Relaxed structures: TiIrCoGe

A uniaxial stress strained TiIrCoGe along [001]. Positive strain is tensile. The atoms and the rest of the lattice relaxed, so that the only stress is the imposed one.

TiIrCoGe (I-4m2), relaxed in LDA (VASP):
{"group": "I-4m2", "cell": {"a": 3.821, "c": 7.052}, "sites": [["Co", "2d", 0, 0.5, 0.75], ["Ge", "2b", 0, 0, 0.5], ["Ir", "2c", 0, 0.5, 0.25], ["Ti", "2a", 0, 0, 0]]}

TiIrCoGe (I-4m2), relaxed in SG4 (VASP):
{"group": "I-4m2", "cell": {"a": 3.85, "c": 7.089}, "sites": [["Co", "2d", 0, 0.5, 0.75], ["Ge", "2b", 0, 0, 0.5], ["Ir", "2c", 0, 0.5, 0.25], ["Ti", "2a", 0, 0, 0]]}

TiIrCoGe (I-4m2), relaxed in HSE06 (our DFT code):
{"group": "I-4m2", "cell": {"a": 3.888, "c": 6.982}, "sites": [["Co", "2d", 0, 0.5, 0.75], ["Ge", "2b", 0, 0, 0.5], ["Ir", "2c", 0, 0.5, 0.25], ["Ti", "2a", 0, 0, 0]]}

TiIrCoGe (I-4m2), -1% uniaxial strain along [001], relaxed in r2SCAN (our DFT code):
{"group": "I-4m2", "cell": {"a": 3.886, "c": 7.018}, "sites": [["Co", "2d", 0, 0.5, 0.75], ["Ge", "2b", 0, 0, 0.5], ["Ir", "2c", 0, 0.5, 0.25], ["Ti", "2a", 0, 0, 0]]}

TiIrCoGe (I-4m2), -1% uniaxial strain along [001], relaxed in PBEsol (our DFT code):
{"group": "I-4m2", "cell": {"a": 3.86, "c": 7.022}, "sites": [["Co", "2d", 0, 0.5, 0.75], ["Ge", "2b", 0, 0, 0.5], ["Ir", "2c", 0, 0.5, 0.25], ["Ti", "2a", 0, 0, 0]]}

TiIrCoGe (I-4m2), -1% uniaxial strain along [001], relaxed in SG4 (VASP):
{"group": "I-4m2", "cell": {"a": 3.862, "c": 7.018}, "sites": [["Co", "2d", 0, 0.5, 0.75], ["Ge", "2b", 0, 0, 0.5], ["Ir", "2c", 0, 0.5, 0.25], ["Ti", "2a", 0, 0, 0]]}

TiIrCoGe (I-4m2), -1% uniaxial strain along [001], relaxed in r2SCAN+rVV10 (our DFT code):
{"group": "I-4m2", "cell": {"a": 3.874, "c": 7.001}, "sites": [["Co", "2d", 0, 0.5, 0.75], ["Ge", "2b", 0, 0, 0.5], ["Ir", "2c", 0, 0.5, 0.25], ["Ti", "2a", 0, 0, 0]]}

TiIrCoGe (I-4m2), -1% uniaxial strain along [001], relaxed in HSE06 (VASP):
{"group": "I-4m2", "cell": {"a": 3.908, "c": 6.91}, "sites": [["Co", "2d", 0, 0.5, 0.75], ["Ge", "2b", 0, 0, 0.5], ["Ir", "2c", 0, 0.5, 0.25], ["Ti", "2a", 0, 0, 0]]}

TiIrCoGe (I-4m2), +1% uniaxial strain along [001], relaxed in r2SCAN (our DFT code):
{"group": "I-4m2", "cell": {"a": 3.861, "c": 7.16}, "sites": [["Co", "2d", 0, 0.5, 0.75], ["Ge", "2b", 0, 0, 0.5], ["Ir", "2c", 0, 0.5, 0.25], ["Ti", "2a", 0, 0, 0]]}

TiIrCoGe (I-4m2), +1% uniaxial strain along [001], relaxed in PBEsol (our DFT code):
{"group": "I-4m2", "cell": {"a": 3.834, "c": 7.164}, "sites": [["Co", "2d", 0, 0.5, 0.75], ["Ge", "2b", 0, 0, 0.5], ["Ir", "2c", 0, 0.5, 0.25], ["Ti", "2a", 0, 0, 0]]}

TiIrCoGe (I-4m2), +1% uniaxial strain along [001], relaxed in SG4 (VASP):
{"group": "I-4m2", "cell": {"a": 3.837, "c": 7.159}, "sites": [["Co", "2d", 0, 0.5, 0.75], ["Ge", "2b", 0, 0, 0.5], ["Ir", "2c", 0, 0.5, 0.25], ["Ti", "2a", 0, 0, 0]]}

TiIrCoGe (I-4m2), +1% uniaxial strain along [001], relaxed in r2SCAN+rVV10 (our DFT code):
{"group": "I-4m2", "cell": {"a": 3.849, "c": 7.142}, "sites": [["Co", "2d", 0, 0.5, 0.75], ["Ge", "2b", 0, 0, 0.5], ["Ir", "2c", 0, 0.5, 0.25], ["Ti", "2a", 0, 0, 0]]}

TiIrCoGe (I-4m2), +1% uniaxial strain along [001], relaxed in HSE06 (our DFT code):
{"group": "I-4m2", "cell": {"a": 3.879, "c": 7.047}, "sites": [["Co", "2d", 0, 0.5, 0.75], ["Ge", "2b", 0, 0, 0.5], ["Ir", "2c", 0, 0.5, 0.25], ["Ti", "2a", 0, 0, 0]]}

TiIrCoGe (I-4m2), +2% uniaxial strain along [001], relaxed in r2SCAN (our DFT code):
{"group": "I-4m2", "cell": {"a": 3.849, "c": 7.231}, "sites": [["Co", "2d", 0, 0.5, 0.75], ["Ge", "2b", 0, 0, 0.5], ["Ir", "2c", 0, 0.5, 0.25], ["Ti", "2a", 0, 0, 0]]}

TiIrCoGe (I-4m2), +2% uniaxial strain along [001], relaxed in PBEsol (our DFT code):
{"group": "I-4m2", "cell": {"a": 3.822, "c": 7.235}, "sites": [["Co", "2d", 0, 0.5, 0.75], ["Ge", "2b", 0, 0, 0.5], ["Ir", "2c", 0, 0.5, 0.25], ["Ti", "2a", 0, 0, 0]]}

TiIrCoGe (I-4m2), +2% uniaxial strain along [001], relaxed in LDA (VASP):
{"group": "I-4m2", "cell": {"a": 3.796, "c": 7.194}, "sites": [["Co", "2d", 0, 0.5, 0.75], ["Ge", "2b", 0, 0, 0.5], ["Ir", "2c", 0, 0.5, 0.25], ["Ti", "2a", 0, 0, 0]]}

TiIrCoGe (I-4m2), +2% uniaxial strain along [001], relaxed in SG4 (VASP):
{"group": "I-4m2", "cell": {"a": 3.825, "c": 7.23}, "sites": [["Co", "2d", 0, 0.5, 0.75], ["Ge", "2b", 0, 0, 0.5], ["Ir", "2c", 0, 0.5, 0.25], ["Ti", "2a", 0, 0, 0]]}

TiIrCoGe (I-4m2), +2% uniaxial strain along [001], relaxed in r2SCAN+rVV10 (our DFT code):
{"group": "I-4m2", "cell": {"a": 3.837, "c": 7.213}, "sites": [["Co", "2d", 0, 0.5, 0.75], ["Ge", "2b", 0, 0, 0.5], ["Ir", "2c", 0, 0.5, 0.25], ["Ti", "2a", 0, 0, 0]]}

TiIrCoGe (I-4m2), +2% uniaxial strain along [001], relaxed in HSE06 (our DFT code):
{"group": "I-4m2", "cell": {"a": 3.866, "c": 7.117}, "sites": [["Co", "2d", 0, 0.5, 0.75], ["Ge", "2b", 0, 0, 0.5], ["Ir", "2c", 0, 0.5, 0.25], ["Ti", "2a", 0, 0, 0]]}

TiIrCoGe (I-4m2), +2% uniaxial strain along [001], other dimensions held, relaxed in r2SCAN (our DFT code):
{"group": "I-4m2", "cell": {"a": 3.873, "c": 7.231}, "sites": [["Co", "2d", 0, 0.5, 0.75], ["Ge", "2b", 0, 0, 0.5], ["Ir", "2c", 0, 0.5, 0.25], ["Ti", "2a", 0, 0, 0]]}

TiIrCoGe (I-4m2), +2% uniaxial strain along [001], other dimensions held, relaxed in PBEsol (our DFT code):
{"group": "I-4m2", "cell": {"a": 3.847, "c": 7.235}, "sites": [["Co", "2d", 0, 0.5, 0.75], ["Ge", "2b", 0, 0, 0.5], ["Ir", "2c", 0, 0.5, 0.25], ["Ti", "2a", 0, 0, 0]]}

TiIrCoGe (I-4m2), +2% uniaxial strain along [001], other dimensions held, relaxed in SG4 (VASP):
{"group": "I-4m2", "cell": {"a": 3.849, "c": 7.23}, "sites": [["Co", "2d", 0, 0.5, 0.75], ["Ge", "2b", 0, 0, 0.5], ["Ir", "2c", 0, 0.5, 0.25], ["Ti", "2a", 0, 0, 0]]}

TiIrCoGe (I-4m2), +2% uniaxial strain along [001], other dimensions held, relaxed in r2SCAN+rVV10 (our DFT code):
{"group": "I-4m2", "cell": {"a": 3.862, "c": 7.213}, "sites": [["Co", "2d", 0, 0.5, 0.75], ["Ge", "2b", 0, 0, 0.5], ["Ir", "2c", 0, 0.5, 0.25], ["Ti", "2a", 0, 0, 0]]}

TiIrCoGe (I-4m2), +2% uniaxial strain along [001], other dimensions held, relaxed in HSE06 (our DFT code):
{"group": "I-4m2", "cell": {"a": 3.889, "c": 7.117}, "sites": [["Co", "2d", 0, 0.5, 0.75], ["Ge", "2b", 0, 0, 0.5], ["Ir", "2c", 0, 0.5, 0.25], ["Ti", "2a", 0, 0, 0]]}
